Crystal record: SrFeGe (Cmcm)

The starting structure is that of CeZnGe (P63/mmc), with Zn replaced by Fe, and Ce replaced by Sr.

Method
VASP relaxed the atoms and the lattice in PBE, with PBE PAW potentials (Fe_pv, Ge_d, Sr_sv), a 520 eV cutoff, Gaussian smearing of 0.1 eV and 6×4×2 k-points along the computed cell's own vectors. The spins are collinear and spin–orbit coupling is left out, so no moment has an orbital part. An atom's moment is the part within a sphere round it, so the atoms' moments needn't add up to the cell's. In a test, such moments on V to Ni lay typically 0.2 to 0.4 μB from measured ordered moments. In a test, a search of spin orders like the one below ended with antiparallel spins for three in four known antiferromagnets, and with parallel ones for seven in eight ferromagnets.

Computing times, on virtual CPUs of a shared server
Method | k-points | Work | Runs | Total CPU time
PBE (VASP) | 6×4×2 | 1 cell of 24 atoms, relaxed | 11 | 15 h
A total includes any relaxation, mostly from another method's geometry, and further runs for band edges, spin states, other properties or references, whose cells and meshes can differ.

The relaxed crystal lies within 0.1 Å of the higher symmetry P63/mmc. In a test of crystals so near a higher symmetry, about one in twenty had stopped over 1 meV per atom short of its minimum. The PBE formation energy is against the pure elements, each relaxed by the same method, and has no fitted corrections. In a test on known compounds, such values lay typically 0.05 eV per atom from measured enthalpies, and over 0.18 in one case of ten. It doesn't show whether the crystal is stable against other compounds.

Structure
The crystal is orthorhombic (Cmcm). Its 24-atom cell in JSON:
{"lattice_angstrom": [[4.2287, 0.0, 0.0], [0.0, 7.3089, 0.0], [0.0, 0.0, 18.8739]], "species": ["Fe", "Fe", "Fe", "Fe", "Fe", "Fe", "Fe", "Fe", "Ge", "Ge", "Ge", "Ge", "Ge", "Ge", "Ge", "Ge", "Sr", "Sr", "Sr", "Sr", "Sr", "Sr", "Sr", "Sr"], "fractional": [[0.5, 0.1651, 0.8741], [0.5, 0.1651, 0.6259], [0.0, 0.3349, 0.1259], [0.0, 0.3349, 0.3741], [0.0, 0.6651, 0.8741], [0.0, 0.6651, 0.6259], [0.5, 0.8349, 0.1259], [0.5, 0.8349, 0.3741], [0.5, 0.1661, 0.1244], [0.5, 0.1661, 0.3756], [0.0, 0.3339, 0.8756], [0.0, 0.3339, 0.6244], [0.0, 0.6661, 0.1244], [0.0, 0.6661, 0.3756], [0.5, 0.8339, 0.8756], [0.5, 0.8339, 0.6244], [0.0, 0.9989, 0.75], [0.0, 0.0011, 0.25], [0.0, 0.0, 0.5], [0.0, 0.0, 0.0], [0.5, 0.4989, 0.75], [0.5, 0.5011, 0.25], [0.5, 0.5, 0.5], [0.5, 0.5, 0.0]]}

Spin moments in μB, in the same order of atoms:
PBE: 2.61 −2.61 −2.61 2.61 −2.61 2.61 2.61 −2.61 0.00 0.00 0.00 0.00 0.00 0.00 0.00 0.00 0.00 0.00 0.02 −0.02 0.00 0.00 −0.02 0.02

Results
Net spin moment of the 24-atom cell: PBE gives 0.00 μB
Formation energy: PBE gives −0.125 eV/atom
Volume: PBE gives 24.31 Å³ per atom

In PBE the state given has antiparallel spins that cancel, and no gap or one of under 0.1 eV. Its spins started with sizes of 3 μB on Fe. The cell was doubled to hold this order. The crystal was first relaxed from a start with parallel spins, and two other patterns of signs were then tried at that geometry. The lower lay 114 meV per atom of Fe below the first state, so it was relaxed in its turn and is the one given. The first had parallel spins, with a net moment of 22.98 μB for this cell. An order that wasn't tried may lie lower. The relaxation kept the symmetry of the atoms and their starting spins. Any distortions of under 0.02 Å were then averaged out. The crystal started in the space group P63/mmc and ended in Cmcm. That change may belong to this one state at 0 K, and need not be seen in a sample.